CaZnS2 (Pmmn)

CaZnS2 was derived from MgZnO2 (Pmmn; itself made from MgO by substitution) by replacing Mg by Ca, then replacing O by S.

Method
PBEsol: plane-wave DFT (Quantum ESPRESSO), gave the structure
HSE06@PBE: hybrid DFT (GPAW), at the PBEsol geometry
optB88-vdW+U: plane-wave DFT (VASP; U = 7.5 eV on Zn d), at the PBEsol geometry

Computing times, on virtual CPUs of a shared Intel Xeon server
Method | k-points | One run
PBEsol (Quantum ESPRESSO) | 8×6×4 | 3.4 min on 2 CPUs
optB88-vdW+U (VASP) | 8×6×4 | not given
r2SCAN+rVV10 (VASP) | 8×6×4 | not given
HSE06@PBE (GPAW) | 5×3×2 | not given
One run is the wall time to compute the 8-atom cell from scratch, at fixed geometry with those k-points, plus any analysis of its bands, orbitals and charges, which differs between methods.

A machine-learned potential finds that this structure, once disturbed, distorts and gains at least 55 meV per atom. The formation energy's elemental references include the S8 molecule.

Properties
Band gap (eV): PBEsol gives 2.14, HSE06@PBE gives 3.31, optB88-vdW+U gives 2.36
Formation energy (eV/atom): PBEsol gives −1.334
Volume per atom (Å³): PBEsol gives 19.05
Harmonic-mean electron mass (m_e): PBEsol gives 0.476, optB88-vdW+U gives 0.486
Harmonic-mean hole mass (m_e): PBEsol gives 0.47, optB88-vdW+U gives 0.55

In PBEsol the gap is indirect; the valence edge is mainly S p.

Stability
At 0 K, the machine-learned potential MACE-MPA-0 finds it unstable, with imaginary vibration at the zone centre (down to 148i cm⁻¹).

Structure
The crystal is orthorhombic (Pmmn). Its primitive cell in extended XYZ format, in Å:
8
Lattice="-3.7262 0 0 0 -5.478 0 0 0 7.4659" pbc="T T T"
S 0 -2.739 1.065
S 0 -2.739 4.429
S -1.863 0 6.401
S -1.863 0 3.036
Ca 0 0 1.037
Ca -1.863 -2.739 6.429
Zn 0 0 4.641
Zn -1.863 -2.739 2.825

Ca has 6 S at 2.73 to 2.81 Å; Zn has 6 S at 2.46 to 2.75 Å.